Relaxed structures: Li2AuAlAs2

Films of Li2AuAlAs2 with (11-20) faces were cut to different thicknesses. Each has the bulk's composition, and bare surfaces. Indices refer to the conventional cell of the ordered crystal (R3m). The in-plane lattice was held at the bulk's, and all atoms relaxed.

The (11-20) surface of Li2AuAlAs2 (R3m), 4.3 Å film, relaxed in PBEsol (GPAW):
12
Lattice="7.349 -0.0013 0 -2.4768 6.9641 0 0 0 15.1263" pbc="T T F"
Li -1.406 6.139 5.836
As -1.115 3.264 5.925
As 1.056 6.868 6.593
Li 3.947 2.482 6.694
Al 0.622 4.485 7.132
Au 6.599 1.133 7.212
Au 5.361 4.615 7.914
Al 1.861 1.003 7.994
Li 2.709 5.964 8.432
As 2.294 3.386 8.533
As -2.353 6.746 9.201
Li -0.168 2.657 9.291

The (11-20) surface of Li2AuAlAs2 (R3m), 6.4 Å film, relaxed in PBEsol (GPAW):
18
Lattice="7.349 -0.0013 0 -2.4768 6.9641 0 0 0 17.2527" pbc="T T F"
As -1.053 3.417 6.102
Li -1.66 6.056 6.225
Li 3.889 2.677 6.548
As 1.098 6.928 6.482
Au 5.934 0.999 6.879
Al 0.766 4.582 7.113
Al 2.505 0.686 8.626
Li 0.026 2.351 8.626
As 2.461 3.405 8.626
Au -1.521 4.389 8.626
Li 2.651 6.101 8.626
As -2.309 6.861 8.626
Al 0.766 4.582 10.14
Au 5.934 0.999 10.374
Li 3.889 2.677 10.705
As 1.098 6.928 10.77
Li -1.66 6.056 11.028
As -1.053 3.417 11.15

The (11-20) surface of Li2AuAlAs2 (R3m), 8.5 Å film, relaxed in PBEsol (GPAW):
24
Lattice="7.349 -0.0013 0 -2.4768 6.9641 0 0 0 19.379" pbc="T T F"
As -1.063 3.399 5.978
Li -1.661 6.112 6.157
Li 3.874 2.716 6.573
As 1.099 6.916 6.584
Au 5.93 1.029 6.857
Al 0.64 4.581 7.218
Au 5.571 4.375 8.359
Al 2.432 0.776 8.61
Li -0.106 2.376 8.647
As 2.382 3.431 8.623
As -2.334 6.883 8.621
Li 2.643 6.147 8.696
Li 3.882 2.665 10.683
Li -1.345 5.858 10.732
As -1.096 3.401 10.758
Al 1.194 4.258 10.769
As 1.144 6.913 10.756
Au 6.809 0.893 11.02
Al 1.878 1.099 12.161
Au 4.692 4.511 12.522
As 2.338 3.434 12.795
Li 2.636 6.198 12.806
Li -0.422 2.63 13.222
As -2.302 6.881 13.401
